Crystal record: LaTaPO (P4/nmm)

LaTaPO was derived from LaNbPO (P4/nmm) by replacing Nb by Ta.

r2SCAN: meta-GGA DFT (our DFT code), gave the structure
HSE06: hybrid DFT (our DFT code), relaxed for itself
PBEsol: plane-wave DFT (our DFT code), relaxed for itself
PET-OMat-S: machine-learned potential, relaxed for itself

Computing times, on virtual CPUs of a shared AMD EPYC server
Method | k-points | One run
r2SCAN (our DFT code) | 9×9×4 | 50 s on 1 CPU
r2SCAN (VASP) | 9×9×4 | not given
PBEsol (our DFT code) | 9×9×4 | 25 s on 1 CPU
LAK (VASP) | 9×9×4 | not given
HSE06 (our DFT code) | 7×7×3 | 63 s on 2 CPUs
HSEsol (our DFT code) | 7×7×3 | 78 s on 2 CPUs
PET-OMat-S | n/a | under 1 s on 1 CPU
One run is the wall time to compute the 8-atom cell from scratch, at fixed geometry with those k-points, plus any analysis of its bands, orbitals and charges, which differs between methods.

The formation energy's elemental references include orthorhombic P. HSE06 tends to make a metal's bands too wide and its moments too large, so a GGA is often nearer to measurement. The density of states is a broadened average over interpolated bands, and can be 20% or more from the value at the Fermi level itself.

The crystal is tetragonal, P4/nmm (No. 129, origin choice 1), with a = 4.006 Å, c = 9.351 Å. Its sites are O 2b (0, 0, 1/2); P 2c (0, 1/2, 0.173); Ta 2a (0, 0, 0); La 2c (1/2, 0, 0.366).

At 0 K, HSE06 finds no imaginary vibration at the zone centre.

Formation energy (eV/atom): r2SCAN gives −2.135, HSE06 gives −2.064, PBEsol gives −1.985
Volume per atom (Å³): r2SCAN gives 18.76, HSE06 gives 18.60, PBEsol gives 18.16, PET-OMat-S gives 18.86
Bulk modulus (GPa): HSE06 gives 110, PET-OMat-S gives 98
Density of states at E_F (states/eV per atom): r2SCAN gives 0.38, HSE06 gives 0.31, PBEsol gives 0.41
Shear modulus (GPa): HSE06 gives 51, PET-OMat-S gives 42
Debye temperature from elasticity (K): HSE06 gives 312, PET-OMat-S gives 284
Highest phonon at Γ (cm⁻¹): HSE06 gives 463, PBEsol gives 452, PET-OMat-S gives 437

It has no band gap in r2SCAN, and the states at the Fermi level are mainly Ta d. It has none in HSE06 or HSEsol either. MS-B86bl in the program VASP has no result, as it failed a test of convergence.